Computed properties of Ge6S5 (C2/m)

This crystal was modelled from Pb6S5 (C2/m) by replacing Pb by Ge.

Method
We optimised the atoms and lattice with plane-wave PBEsol in VASP, keeping the symmetry. We then ran the hybrid HSE06 (VASP) on the result. For comparison we relaxed it with the machine-learned potential PET-OMat-S.

Computing times, on virtual CPUs of a shared Intel Xeon server
Method | k-points | One run
PBEsol (VASP) | 5×5×5 | 3.8 min on 1 CPU
TM (VASP) | 5×5×5 | 4.6 min on 2 CPUs
HSE06 (VASP) | 6×6×6 | 88 min on 16 CPUs
PET-OMat-S | n/a | under 1 s on 1 CPU
One run is the wall time to compute the 11-atom cell from scratch, at fixed geometry with those k-points, plus any analysis of its bands, orbitals and charges, which differs between methods. HSE06 (VASP) takes its exact exchange from every second k-point along each axis.

A machine-learned potential finds that this structure, once disturbed, distorts and gains at least 60 meV per atom. The formation energy's elemental references include the S8 molecule. HSE06 tends to make a metal's bands too wide and its moments too large, so a GGA is often nearer to measurement. The density of states is a broadened average over interpolated bands, and can be 20% or more from the value at the Fermi level itself.

Properties
Method | Formation energy (eV/atom) | Volume per atom (Å³) | Density of states within 0.4 eV of E_F (states/eV per atom)
PBEsol | −0.118 | 18.96 | 0.31
HSE06 | n/a | n/a | 0.24
PET-OMat-S | −0.055 | 20.55 | n/a

It has no band gap in PBEsol, and the states at the Fermi level are mainly Ge p and S p. It has none in HSE06 either. Local-orbital PBEsol in the program SIESTA disagrees on the formation energy, giving −0.249 eV/atom.

Stability
At 0 K, PET-OMat-S finds it unstable, with imaginary vibration at the zone centre (down to 114i cm⁻¹).

Structure
{"space_group": "C2/m (No. 12)", "abc_angstrom": [6.202, 11.583, 6.289], "angles": [90, 112.62, 90], "sites": [["S", "2a", 0, 0, 0], ["S", "4g", 0, 0.2924, 0], ["S", "4h", 0, 0.15, 0.5], ["Ge", "4i", 0.7275, 0, 0.2445], ["Ge", "8j", 0.2875, 0.1521, 0.2641]]}